Relaxed structures: IrN2

In IrN2, a fraction x of the N atoms was replaced by P. Every composition used one cell of 12 atoms with 8 of these sites, and the atoms and the lattice relaxed.

IrN2 (P21/c), relaxed in HSE06 (VASP):
{"group": "P2_1/c", "cell": {"a": 4.817, "b": 4.886, "c": 4.858, "beta": 107.9}, "sites": [["Ir", "4e", 0.2324, 0.5002, 0.7199], ["N", "4e", 0.1852, 0.5961, 0.2994], ["N", "4e", 0.3242, 0.0865, 0.6584]]}

IrN2 (P21/c), relaxed in N12 (VASP):
{"group": "P2_1/c", "cell": {"a": 4.812, "b": 4.866, "c": 4.85, "beta": 108.03}, "sites": [["Ir", "4e", 0.2332, 0.5004, 0.7209], ["N", "4e", 0.1856, 0.5968, 0.2995], ["N", "4e", 0.3244, 0.0862, 0.6594]]}

IrN2 (P21/c), relaxed in LDA (SIESTA):
{"group": "P2_1/c", "cell": {"a": 4.798, "b": 4.84, "c": 4.836, "beta": 108.26}, "sites": [["Ir", "4e", 0.2339, 0.0002, 0.2213], ["N", "4e", 0.1842, 0.6, 0.3009], ["N", "4e", 0.3257, 0.0889, 0.658]]}

Ir4P3N5 (P1), relaxed in PBEsol (GPAW):
12
Lattice="5.1285 0.0399 -0.0343 0.0409 5.2412 -0.0353 -1.6541 -0.046 5.0062" pbc="T T T"
N 1.51 2.09 0.646
N 3.829 0.497 0.986
Ir 0.826 0.055 1.113
Ir 3.444 2.605 1.349
P 0.496 3.151 1.45
N 2.953 4.822 1.634
N 0.676 0.496 3.188
P 3.001 2.091 3.477
Ir 0.083 2.547 3.557
Ir 2.56 -0.006 3.987
P -0.324 4.675 3.958
N 1.998 3.145 4.309

Ir4P3N5 (P1), relaxed in r2SCAN (VASP):
12
Lattice="5.1657 0.0363 -0.018 0.0372 5.2732 -0.0293 -1.65 -0.0392 5.0297" pbc="T T T"
N 1.509 2.119 0.676
N 3.86 0.491 1.003
Ir 0.83 0.041 1.117
Ir 3.479 2.62 1.376
P 0.501 3.16 1.465
N 2.98 4.852 1.654
N 0.681 0.489 3.223
P 3.033 2.117 3.511
Ir 0.08 2.583 3.581
Ir 2.608 0.006 4.008
P -0.313 4.72 3.983
N 2.034 3.151 4.325

Ir4P3N5 (P1), relaxed in N12 (VASP):
12
Lattice="5.1155 0.038 -0.0204 0.0389 5.2298 -0.0298 -1.6365 -0.0401 4.9941" pbc="T T T"
N 1.496 2.101 0.663
N 3.816 0.481 0.998
Ir 0.827 0.051 1.114
Ir 3.439 2.603 1.359
P 0.501 3.138 1.448
N 2.961 4.822 1.629
N 0.673 0.483 3.196
P 2.997 2.1 3.488
Ir 0.088 2.549 3.557
Ir 2.568 0.001 3.988
P -0.311 4.676 3.951
N 2.015 3.131 4.303

Ir4P3N5 (P1), relaxed in LDA (SIESTA):
12
Lattice="5.0997 0.0447 -0.0436 0.0459 5.2067 -0.041 -1.654 -0.0529 4.9745" pbc="T T T"
N 1.501 2.074 0.633
N 3.815 0.513 0.967
Ir 0.822 0.062 1.106
Ir 3.422 2.592 1.328
P 0.493 3.136 1.435
N 2.927 4.779 1.628
N 0.664 0.491 3.164
P 2.981 2.071 3.441
Ir 0.083 2.519 3.53
P -0.325 4.636 3.925
Ir 2.581 5.193 3.909
N 1.985 3.126 4.273

Ir4P5N3 (P1), relaxed in PBEsol (GPAW):
12
Lattice="5.3544 0.0584 -0.0841 0.0597 5.4833 -0.0364 -1.7731 -0.0522 5.2417" pbc="T T T"
N 1.538 2.182 0.693
P 3.996 0.597 0.995
Ir 0.916 0.011 1.118
Ir 3.585 2.782 1.44
P 0.509 3.283 1.509
N 2.99 4.991 1.808
N 0.65 0.52 3.315
P 3.235 2.079 3.528
Ir 0.034 2.687 3.657
Ir 2.68 0.009 4.049
P -0.35 4.904 4.123
P 2.003 3.409 4.529

Ir4P5N3 (P1), relaxed in r2SCAN (VASP):
12
Lattice="5.3917 0.0418 -0.062 0.0428 5.516 -0.0283 -1.7635 -0.0394 5.2645" pbc="T T T"
N 1.535 2.214 0.733
P 4.027 0.576 1.016
Ir 0.957 5.514 1.098
Ir 3.63 2.773 1.457
P 0.514 3.292 1.527
N 3.016 5.031 1.816
N 0.651 0.51 3.361
P 3.265 2.092 3.556
Ir 0.031 2.736 3.688
Ir 2.724 0.007 4.09
P -0.355 4.956 4.154
P 2.031 3.413 4.549

Ir4P5N3 (P1), relaxed in N12 (VASP):
12
Lattice="5.3296 0.0605 -0.0726 0.0618 5.4651 -0.0381 -1.7539 -0.0546 5.2231" pbc="T T T"
N 1.518 2.189 0.709
P 3.975 0.582 1.009
Ir 0.909 0.003 1.115
Ir 3.575 2.768 1.438
P 0.509 3.264 1.492
N 2.997 4.99 1.79
N 0.639 0.5 3.321
P 3.228 2.077 3.525
Ir 0.044 2.689 3.644
Ir 2.679 0.009 4.048
P -0.325 4.896 4.105
P 2.014 3.396 4.517

Ir4P5N3 (P1), relaxed in LDA (SIESTA):
12
Lattice="5.3242 0.0605 -0.0944 0.062 5.456 -0.0393 -1.7736 -0.0556 5.2124" pbc="T T T"
N 1.53 2.167 0.675
P 3.971 0.603 0.979
Ir 0.914 0.018 1.11
Ir 3.555 2.777 1.425
P 0.506 3.271 1.5
N 2.971 4.962 1.793
N 0.64 0.519 3.286
P 3.207 2.068 3.501
Ir 0.032 2.658 3.635
Ir 2.653 0.006 4.013
P -0.356 4.87 4.096
P 1.99 3.392 4.497

Ir2P3N (P21), relaxed in PBEsol (GPAW):
{"group": "P2_1", "cell": {"a": 5.503, "b": 5.602, "c": 5.676, "beta": 110.25}, "sites": [["Ir", "2a", 0.229, 0.5002, 0.4538], ["Ir", "2a", 0.2389, 0.9987, 0.9626], ["N", "2a", 0.3279, 0.4018, 0.8948], ["P", "2a", 0.1705, 0.8782, 0.5606], ["P", "2a", 0.1835, 0.6003, 0.0454], ["P", "2a", 0.3431, 0.1207, 0.3748]]}

Ir2P3N (P21), relaxed in r2SCAN (VASP):
{"group": "P2_1", "cell": {"a": 5.54, "b": 5.627, "c": 5.695, "beta": 109.87}, "sites": [["Ir", "2a", 0.2293, 0.5016, 0.4536], ["Ir", "2a", 0.2355, 0.9967, 0.9641], ["N", "2a", 0.3269, 0.4056, 0.8993], ["P", "2a", 0.1691, 0.8796, 0.5617], ["P", "2a", 0.1849, 0.5979, 0.046], ["P", "2a", 0.343, 0.1186, 0.3779]]}

Ir2P3N (P21), relaxed in N12 (VASP):
{"group": "P2_1", "cell": {"a": 5.467, "b": 5.575, "c": 5.659, "beta": 110.1}, "sites": [["Ir", "2a", 0.2292, 0.5011, 0.4521], ["Ir", "2a", 0.2389, 0.9972, 0.9637], ["N", "2a", 0.3255, 0.404, 0.8987], ["P", "2a", 0.1723, 0.8795, 0.5612], ["P", "2a", 0.1826, 0.5976, 0.0427], ["P", "2a", 0.3416, 0.1205, 0.3746]]}

Ir2P3N (P21), relaxed in LDA (SIESTA):
{"group": "P2_1", "cell": {"a": 5.475, "b": 5.581, "c": 5.644, "beta": 110.42}, "sites": [["Ir", "2a", 0.2295, 0.4992, 0.4554], ["Ir", "2a", 0.2402, 0.9999, 0.962], ["N", "2a", 0.3281, 0.4009, 0.8929], ["P", "2a", 0.1713, 0.8777, 0.5599], ["P", "2a", 0.184, 0.6016, 0.0461], ["P", "2a", 0.3421, 0.1207, 0.3743]]}

IrP2 (P21/c), relaxed in N12 (VASP):
{"group": "P2_1/c", "cell": {"a": 5.687, "b": 5.753, "c": 5.807, "beta": 111.39}, "sites": [["Ir", "4e", 0.2291, 0.5004, 0.707], ["P", "4e", 0.1665, 0.6234, 0.3082], ["P", "4e", 0.341, 0.1195, 0.6267]]}
